Relaxed structures: Sc2InAlO6

Biaxial strain was applied to Sc2InAlO6 in the (0001) plane. Positive strain is tensile. The atoms and the rest of the lattice relaxed, so that the only stress is the imposed one.

Sc2InAlO6 (R3), -2% biaxial strain in the (0001) plane, relaxed in r2SCAN (VASP):
{"group": "R3", "cell": {"a": 5.154, "c": 14.111}, "sites": [["Al", "3a", 0, 0, 0.3491], ["In", "3a", 0, 0, 0.6417], ["O", "9b", 0.0022, 0.6323, 0.0836], ["O", "9b", 0.0626, 0.371, 0.9221], ["Sc", "3a", 0, 0, 0.139], ["Sc", "3a", 0, 0, 0.8532]]}

Sc2InAlO6 (R3), -2% biaxial strain in the (0001) plane, relaxed in PBEsol (VASP):
{"group": "R3", "cell": {"a": 5.143, "c": 14.069}, "sites": [["Al", "3a", 0, 0, 0.6508], ["In", "3a", 0, 0, 0.3587], ["O", "9b", 0.0259, 0.296, 0.7449], ["O", "9b", 0.0353, 0.7009, 0.2492], ["Sc", "3a", 0, 0, 0.147], ["Sc", "3a", 0, 0, 0.8612]]}

Sc2InAlO6 (R3), -1% biaxial strain in the (0001) plane, relaxed in r2SCAN (VASP):
{"group": "R3", "cell": {"a": 5.206, "c": 13.985}, "sites": [["Al", "3a", 0, 0, 0.3497], ["In", "3a", 0, 0, 0.6406], ["O", "9b", 0.0017, 0.6317, 0.0839], ["O", "9b", 0.0627, 0.3719, 0.922], ["Sc", "3a", 0, 0, 0.1385], ["Sc", "3a", 0, 0, 0.8537]]}

Sc2InAlO6 (R3), -1% biaxial strain in the (0001) plane, relaxed in PBEsol (VASP):
{"group": "R3", "cell": {"a": 5.196, "c": 13.938}, "sites": [["Al", "3a", 0, 0, 0.3498], ["In", "3a", 0, 0, 0.6402], ["O", "9b", 0.0006, 0.6319, 0.0844], ["O", "9b", 0.0633, 0.3716, 0.9216], ["Sc", "3a", 0, 0, 0.1383], ["Sc", "3a", 0, 0, 0.8535]]}

Sc2InAlO6 (R3), +1% biaxial strain in the (0001) plane, relaxed in r2SCAN (VASP):
{"group": "R3", "cell": {"a": 5.311, "c": 13.747}, "sites": [["Al", "3a", 0, 0, 0.3508], ["In", "3a", 0, 0, 0.6385], ["O", "9b", 0.0007, 0.6308, 0.0843], ["O", "9b", 0.0627, 0.3734, 0.9218], ["Sc", "3a", 0, 0, 0.1378], ["Sc", "3a", 0, 0, 0.8545]]}

Sc2InAlO6 (R3), +1% biaxial strain in the (0001) plane, relaxed in PBEsol (VASP):
{"group": "R3", "cell": {"a": 5.301, "c": 13.691}, "sites": [["Al", "3a", 0, 0, 0.649], ["In", "3a", 0, 0, 0.362], ["O", "9b", 0.0004, 0.6315, 0.9151], ["O", "9b", 0.0234, 0.2935, 0.7452], ["Sc", "3a", 0, 0, 0.1456], ["Sc", "3a", 0, 0, 0.8625]]}

Sc2InAlO6 (R3), +2% biaxial strain in the (0001) plane, relaxed in r2SCAN (VASP):
{"group": "R3", "cell": {"a": 5.364, "c": 13.635}, "sites": [["Al", "3a", 0, 0, 0.6486], ["In", "3a", 0, 0, 0.3626], ["O", "9b", 0.0219, 0.2926, 0.745], ["O", "9b", 0.0366, 0.703, 0.2488], ["Sc", "3a", 0, 0, 0.1451], ["Sc", "3a", 0, 0, 0.8624]]}

Sc2InAlO6 (R3), +2% biaxial strain in the (0001) plane, relaxed in PBEsol (VASP):
{"group": "R3", "cell": {"a": 5.353, "c": 13.575}, "sites": [["Al", "3a", 0, 0, 0.3516], ["In", "3a", 0, 0, 0.6369], ["O", "9b", 0.036, 0.7018, 0.4184], ["O", "9b", 0.0632, 0.3738, 0.9214], ["Sc", "3a", 0, 0, 0.1372], ["Sc", "3a", 0, 0, 0.8547]]}

Sc2InAlO6 (R3), +2% biaxial strain in the (0001) plane, other dimensions held, relaxed in r2SCAN (VASP):
{"group": "R3", "cell": {"a": 5.364, "c": 13.865}, "sites": [["Al", "3a", 0, 0, 0.649], ["In", "3a", 0, 0, 0.3608], ["O", "9b", 0.0215, 0.293, 0.7452], ["O", "9b", 0.0356, 0.702, 0.2493], ["Sc", "3a", 0, 0, 0.1452], ["Sc", "3a", 0, 0, 0.8614]]}

Sc2InAlO6 (R3), +2% biaxial strain in the (0001) plane, other dimensions held, relaxed in PBEsol (VASP):
{"group": "R3", "cell": {"a": 5.353, "c": 13.811}, "sites": [["Al", "3a", 0, 0, 0.3511], ["In", "3a", 0, 0, 0.6388], ["O", "9b", 0.035, 0.7007, 0.4179], ["O", "9b", 0.0624, 0.3734, 0.9211], ["Sc", "3a", 0, 0, 0.1383], ["Sc", "3a", 0, 0, 0.8546]]}
